Relaxed structures: CuAu5

In CuAu5, every Cu atom was replaced by Li, Ni or Pt. Each began in the structure of CuAu5, and the atoms and the lattice relaxed within its symmetry.

CuAu5 (P2/m), relaxed in PBEsol (GPAW):
{"group": "P2/m", "cell": {"a": 4.0, "b": 4.024, "c": 6.422, "beta": 107.68}, "sites": [["Au", "1e", 0.5, 0.5, 0], ["Au", "2m", 0.3385, 0, 0.677], ["Au", "2n", 0.1624, 0.5, 0.3261], ["Cu", "1a", 0, 0, 0]]}

PtAu5 (P2/m), relaxed in PBEsol (GPAW):
{"group": "P2/m", "cell": {"a": 4.117, "b": 4.092, "c": 6.339, "beta": 108.49}, "sites": [["Au", "1e", 0.5, 0.5, 0], ["Au", "2m", 0.3346, 0, 0.6687], ["Au", "2n", 0.1644, 0.5, 0.3295], ["Pt", "1a", 0, 0, 0]]}

LiAu5 (P2/m), held on the lattice of CuAu5, relaxed in PBEsol (GPAW):
{"group": "P2/m", "cell": {"a": 3.995, "b": 4.027, "c": 6.423, "beta": 107.68}, "sites": [["Au", "1e", 0.5, 0.5, 0], ["Au", "2m", 0.3392, 0, 0.678], ["Au", "2n", 0.1635, 0.5, 0.3282], ["Li", "1a", 0, 0, 0]]}
